Relaxed structures: Ta5NbC3

One point defect at a time was put into Ta5NbC3: Nb-on-C antisite (next to 1 Nb and 5 Ta); Ta vacancy (site 2 of 5). The perfect cell has 36 atoms. Its lattice was held, and the atoms relaxed.

Ta5NbC3 (P1), relaxed in r2SCAN:
36
Lattice="0.0004 -6.2308 4.9463 -0.0004 -6.2308 -4.9463 8.0916 1.5577 0.0007" pbc="T T T"
Nb 1.8 -6.229 -3.693
Ta 7.189 -6.229 -3.692
Ta 4.496 -4.672 -3.693
Ta 3.598 -9.348 -1.252
Ta 6.293 -7.79 -1.257
Ta 3.598 -6.233 -1.252
Ta 6.293 -4.675 -1.257
Ta 3.598 -3.117 -1.252
Ta 6.293 -1.559 -1.257
Ta 0.899 -7.79 -1.24
Ta 0.899 -4.675 -1.24
Ta 0.899 -1.559 -1.24
C 2.707 -10.904 -0.008
C 5.394 -9.346 -0.001
C 2.707 -7.789 -0.008
C 8.083 -7.789 0
C 5.394 -6.231 -0.001
C 2.707 -4.673 -0.008
C 8.083 -4.673 0
C 5.394 -3.115 -0.001
C 2.707 -1.558 -0.008
C 8.083 -1.558 0
C 5.394 0 -0.001
Nb 1.8 -9.344 1.254
Ta 7.189 -9.345 1.254
Ta 4.496 -7.787 1.253
Nb 1.8 -6.229 1.254
Ta 7.189 -6.229 1.254
Ta 4.496 -4.672 1.253
Nb 1.8 -3.113 1.254
Ta 7.189 -3.114 1.254
Ta 4.496 -1.556 1.253
Ta 3.599 -6.233 3.694
Ta 0.899 -4.675 3.707
Ta 6.293 -4.675 3.69
C 8.083 -4.673 4.946

Ta5NbC3 (P1), relaxed in PBEsol:
36
Lattice="-0.0009 -6.1965 4.9255 0.0009 -6.1965 -4.9255 8.0481 1.5491 -0.0015" pbc="T T T"
Nb 1.792 -6.195 -3.684
Ta 7.153 -6.195 -3.68
Ta 4.473 -4.646 -3.681
Ta 3.577 -9.296 -1.246
Ta 0.894 -7.747 -1.234
Ta 6.258 -7.747 -1.25
Ta 3.577 -6.198 -1.246
Ta 0.894 -4.649 -1.234
Ta 6.258 -4.649 -1.25
Ta 3.577 -3.1 -1.246
Ta 0.894 -1.55 -1.234
Ta 6.258 -1.55 -1.25
C 2.69 -10.844 -0.006
C 5.364 -9.295 -0.002
C 2.69 -7.746 -0.006
C 8.041 -7.746 -0.002
C 5.364 -6.197 -0.002
C 2.69 -4.647 -0.006
C 8.041 -4.647 -0.002
C 5.364 -3.098 -0.002
C 2.69 -1.549 -0.006
C 8.041 -1.549 -0.002
C 5.364 0 -0.002
Nb 1.791 -9.293 1.242
Ta 7.152 -9.294 1.245
Ta 4.472 -7.744 1.245
Nb 1.791 -6.195 1.242
Ta 7.152 -6.195 1.245
Ta 4.472 -4.646 1.245
Nb 1.791 -3.097 1.242
Ta 7.152 -3.097 1.245
Ta 4.472 -1.548 1.245
Ta 3.576 -6.198 3.68
Ta 0.893 -4.649 3.691
Ta 6.258 -4.649 3.676
C 8.04 -4.647 4.924

A neutral Nb-on-C antisite (next to 1 Nb and 5 Ta) in Ta5NbC3 (P1), 36-atom cell, relaxed in r2SCAN:
36
Lattice="0.0004 -6.2308 4.9463 -0.0004 -6.2308 -4.9463 8.0916 1.5577 0.0007" pbc="T T T"
Ta 7.156 -6.302 -3.65
Ta 4.559 -4.661 -3.702
Nb 2.242 -6.23 -3.219
Ta 0.908 -1.932 -1.559
Ta 3.596 -9.297 -1.255
Ta 3.573 -3.171 -1.267
Ta 6.232 -1.574 -1.269
Ta 6.236 -7.777 -1.25
Ta 0.862 -7.72 -1.183
Ta 0.853 -4.751 -1.193
Ta 6.239 -4.681 -1.246
Ta 3.62 -6.23 -1.112
C 2.643 -10.941 -0.051
C 2.63 -1.513 -0.062
Nb 0.765 0.022 -0.079
C 5.39 -9.329 0.001
C 8.02 -7.739 -0.029
C 8.012 -4.676 0.037
C 5.338 -3.136 -0.01
C 8.015 -1.615 -0.041
C 5.401 -0.002 -0.014
C 2.666 -7.793 0.05
C 5.364 -6.227 0.07
C 2.663 -4.674 0.053
Nb 1.748 -9.438 1.174
Ta 7.129 -6.218 1.228
Ta 7.115 -3.127 1.212
Nb 1.735 -3.027 1.166
Ta 4.498 -1.579 1.238
Ta 7.144 -9.271 1.31
Ta 4.426 -7.802 1.298
Nb 1.726 -6.232 1.288
Ta 4.427 -4.656 1.31
Ta 0.92 -4.29 3.367
Ta 3.585 -6.227 3.714
Ta 6.303 -4.668 3.69

A neutral Nb-on-C antisite (next to 1 Nb and 5 Ta) in Ta5NbC3 (P1), 36-atom cell, relaxed in PBEsol:
36
Lattice="-0.0009 -6.1965 4.9255 0.0009 -6.1965 -4.9255 8.0481 1.5491 -0.0015" pbc="T T T"
Ta 4.534 -4.635 -3.694
Ta 7.116 -6.267 -3.637
Nb 2.25 -6.193 -3.208
Ta 0.907 -1.924 -1.558
Ta 3.55 -3.152 -1.257
Ta 6.198 -1.567 -1.263
Ta 3.574 -9.247 -1.243
Ta 0.858 -7.677 -1.18
Ta 6.203 -7.732 -1.244
Ta 0.849 -4.725 -1.188
Ta 6.205 -4.657 -1.236
Ta 3.601 -6.195 -1.102
C 2.607 -1.499 -0.061
Nb 0.767 0.02 -0.072
C 2.622 -10.886 -0.05
C 5.362 -9.276 -0.001
C 7.978 -7.701 -0.033
C 7.971 -4.65 0.036
C 5.309 -3.121 -0.011
C 7.972 -1.602 -0.044
C 5.374 -0.002 -0.015
C 2.646 -7.752 0.052
C 5.336 -6.193 0.072
C 2.643 -4.646 0.055
Nb 1.735 -9.387 1.162
Ta 7.094 -6.185 1.222
Ta 7.077 -3.109 1.203
Nb 1.723 -3.008 1.154
Ta 4.472 -1.571 1.227
Ta 7.103 -9.22 1.303
Ta 4.403 -7.759 1.289
Nb 1.718 -6.197 1.275
Ta 4.404 -4.63 1.304
Ta 0.918 -4.266 3.348
Ta 3.568 -6.193 3.695
Ta 6.266 -4.642 3.672

A neutral Ta vacancy (site 2 of 5) in Ta5NbC3 (P1), 36-atom cell, relaxed in r2SCAN:
35
Lattice="0.0004 -6.2308 4.9463 -0.0004 -6.2308 -4.9463 8.0916 1.5577 0.0007" pbc="T T T"
Nb 1.748 -6.234 -3.703
Ta 4.535 -4.711 -3.704
Ta 3.608 -9.359 -1.252
Ta 6.295 -7.8 -1.262
Ta 3.617 -6.226 -1.256
Ta 0.912 -4.706 -1.273
Ta 6.3 -4.656 -1.259
Ta 0.906 -7.791 -1.221
Ta 3.588 -3.104 -1.246
Ta 0.835 -1.556 -1.177
Ta 6.323 -1.515 -1.205
C 0.019 -12.407 -0.03
C 2.712 -10.91 0.003
C 5.398 -9.354 -0.004
C 2.706 -7.788 -0.013
C 8.085 -7.796 0.022
C 5.382 -6.227 0.004
C 2.708 -4.664 -0.001
C 8.083 -4.664 0.02
C 0.023 -3.165 -0.029
C 5.401 -3.108 -0.004
C 2.695 -1.561 0.01
C 5.341 -0.004 -0.035
Ta 7.198 -9.388 1.244
Ta 4.503 -7.794 1.244
Ta 4.505 -4.668 1.245
Nb 1.751 -3.109 1.242
Ta 7.206 -3.073 1.241
Ta 4.523 -1.527 1.235
Nb 1.798 -9.348 1.268
Nb 1.793 -6.231 1.262
Ta 7.186 -6.233 1.26
Ta 3.556 -6.236 3.668
Ta 6.322 -4.722 3.739
Ta 0.897 -4.635 3.675

A neutral Ta vacancy (site 2 of 5) in Ta5NbC3 (P1), 36-atom cell, relaxed in PBEsol:
35
Lattice="-0.0009 -6.1965 4.9255 0.0009 -6.1965 -4.9255 8.0481 1.5491 -0.0015" pbc="T T T"
Nb 1.744 -6.199 -3.692
Ta 4.506 -4.685 -3.696
Ta 6.254 -7.764 -1.251
Ta 0.909 -4.677 -1.264
Ta 6.261 -4.626 -1.252
Ta 3.586 -9.308 -1.246
Ta 0.904 -7.748 -1.216
Ta 3.592 -6.191 -1.246
Ta 3.57 -3.088 -1.242
Ta 0.837 -1.548 -1.177
Ta 6.291 -1.507 -1.205
C 0.015 -12.349 -0.019
C 2.695 -10.851 0.005
C 5.369 -9.305 -0.004
C 8.041 -7.754 0.015
C 2.688 -7.745 -0.009
C 5.354 -6.192 -0.002
C 2.691 -4.638 0.002
C 8.04 -4.638 0.013
C 0.02 -3.138 -0.019
C 5.373 -3.089 -0.004
C 2.68 -1.552 0.01
C 5.323 -0.004 -0.029
Ta 7.163 -9.331 1.234
Ta 4.477 -7.751 1.235
Ta 7.147 -6.198 1.245
Ta 4.482 -4.641 1.236
Nb 1.747 -3.096 1.232
Ta 7.171 -3.061 1.232
Ta 4.494 -1.517 1.222
Nb 1.787 -9.296 1.257
Nb 1.785 -6.196 1.253
Ta 3.536 -6.202 3.652
Ta 6.288 -4.694 3.718
Ta 0.894 -4.613 3.664
